Orthorhombic Ti2Pd2SiGe from first principles

This crystal was derived from TiPdSi (Pnma) by making a 4 + 4 superlattice of Si and Ge (001) planes.

Method
The geometry is from r2SCAN (our DFT code, 500 eV cutoff) under symmetry constraints. Values from PBEsol (our DFT code) and the machine-learned potential PET-OMat-S follow a separate relaxation.

Computing times, on virtual CPUs of a shared AMD EPYC server
Method | k-points | One run
r2SCAN (our DFT code) | 5×3×2 | 97 s on 2 CPUs
r2SCAN (VASP) | 5×3×2 | not given
PBEsol (our DFT code) | 5×3×2 | 2 min on 1 CPU
mBEEF (VASP) | 5×3×2 | not given
LAK (VASP) | 5×3×2 | not given
HSE06 (our DFT code) | 3×2×1 | 93 s on 2 CPUs
PET-OMat-S | n/a | under 1 s on 1 CPU
One run is the wall time to compute the 24-atom cell from scratch, at fixed geometry with those k-points, plus any analysis of its bands, orbitals and charges, which differs between methods.

Structure
data_Ti2Pd2SiGe
_symmetry_space_group_name_H-M 'Pmc21'
_symmetry_Int_Tables_number 26
_cell_length_a 3.802
_cell_length_b 14.951
_cell_length_c 6.368
_cell_angle_alpha 90
_cell_angle_beta 90
_cell_angle_gamma 90
loop_
_atom_site_label
_atom_site_fract_x
_atom_site_fract_y
_atom_site_fract_z
Ge1 0.5 0.1906 0.7532
Si1 0.5 0.3155 0.2483
Ge2 0 0.0632 0.2416
Si2 0 0.5616 0.2571
Ti1 0.5 0.0345 0.9617
Ti2 0.5 0.464 0.4745
Ti3 0 0.2187 0.0338
Ti4 0 0.711 0.0302
Pd1 0.5 0.6505 0.3603
Pd2 0.5 0.1617 0.3504
Pd3 0 0.0956 0.6391
Pd4 0 0.4074 0.1498

Properties
Property | Method and value
Formation energy (eV/atom) | r2SCAN gives −0.810, PBEsol gives −0.856, PET-OMat-S gives −0.771
Volume per atom (Å³) | r2SCAN gives 15.08, PBEsol gives 14.81, PET-OMat-S gives 15.36
Bulk modulus (GPa) | PBEsol gives 175, PET-OMat-S gives 156
Shear modulus (GPa) | PBEsol gives 86, PET-OMat-S gives 70
Debye temperature from elasticity (K) | PBEsol gives 453, PET-OMat-S gives 412

It has no band gap in r2SCAN.

Stability
At 0 K, PBEsol finds no imaginary vibration at the zone centre.